Relaxed structures: In2Ga2As3P

One point defect at a time was put into strained In2Ga2As3P: As-on-P antisite; Ga-on-In antisite. The perfect cell has 32 atoms. Its lattice was held, and the atoms relaxed.

In2Ga2As3P (Fmm2), under -1% of biaxial strain in the (010) plane ({100} on the underlying tetragonal axes), relaxed in PBEsol (VASP):
{"group": "Fmm2", "cell": {"a": 8.113, "b": 8.279, "c": 11.58}, "sites": [["As", "4a", 0, 0, 0.3659], ["As", "8b", 0.25, 0.25, 0.136], ["Ga", "8d", 0.2436, 0, 0.7515], ["In", "8c", 0, 0.244, 0.9969], ["P", "4a", 0, 0, 0.8653]]}

A neutral As-on-P antisite in In2Ga2As3P (Fmm2), under -1% of biaxial strain in the (010) plane ({100} on the underlying tetragonal axes), 32-atom cell, relaxed in PBEsol (VASP):
{"group": "Imm2", "cell": {"a": 8.279, "b": 16.226, "c": 11.58}, "sites": [["As", "2a", 0, 0, 0.366], ["As", "2a", 0, 0, 0.865], ["As", "2b", 0, 0.5, 0.3655], ["As", "4d", 0, 0.2501, 0.866], ["As", "8e", 0.2487, 0.3743, 0.1344], ["As", "8e", 0.249, 0.3745, 0.6377], ["Ga", "4d", 0, 0.1251, 0.7472], ["Ga", "4d", 0, 0.1282, 0.2518], ["Ga", "4d", 0, 0.3716, 0.2513], ["Ga", "4d", 0, 0.3782, 0.7533], ["In", "4c", 0.2443, 0.5, 0.9968], ["In", "4c", 0.2491, 0, 0.0003], ["In", "8e", 0.2443, 0.2509, 0.4962], ["P", "2b", 0, 0.5, 0.866], ["P", "4d", 0, 0.2502, 0.3653]]}

A neutral Ga-on-In antisite in In2Ga2As3P (Fmm2), under -1% of biaxial strain in the (010) plane ({100} on the underlying tetragonal axes), 32-atom cell, relaxed in PBEsol (VASP):
32
Lattice="0 0 -8.2795 -9.397 -3.3222 -4.1397 -0.0871 9.9666 4.1397" pbc="T T T"
Ga -8.254 -1.735 -10.372
As -8.175 0.739 -10.355
As -7.144 -2.423 -8.281
As -4.829 0.908 -8.275
As -9.428 4.235 -8.285
In -9.425 1.624 -8.232
In -2.341 1.64 -8.231
As -5.917 4.146 -6.302
Ga -8.198 -1.646 -6.191
P -8.17 0.738 -6.207
P -1.087 0.762 -6.213
Ga -5.975 1.662 -6.227
Ga -3.603 5.048 -6.227
In -9.411 1.633 -4.19
In -2.348 1.645 -4.192
In -4.749 8.287 -4.19
As -4.857 0.942 -4.135
As -2.544 4.243 -4.135
In -7.08 4.96 -4.087
As -1.096 0.768 -2.072
As -3.486 7.431 -2.076
Ga -1.188 8.35 -2.093
Ga -5.917 1.748 -2.042
P -5.912 4.142 -1.972
Ga -3.663 4.964 -2.042
Ga -7.085 4.964 -0.053
As -2.503 4.228 0.004
As -7.2 7.414 -0.006
As -0.163 7.542 -0.001
In -4.746 8.304 0.047
P -3.484 7.426 2.073
Ga -1.253 8.267 2.088
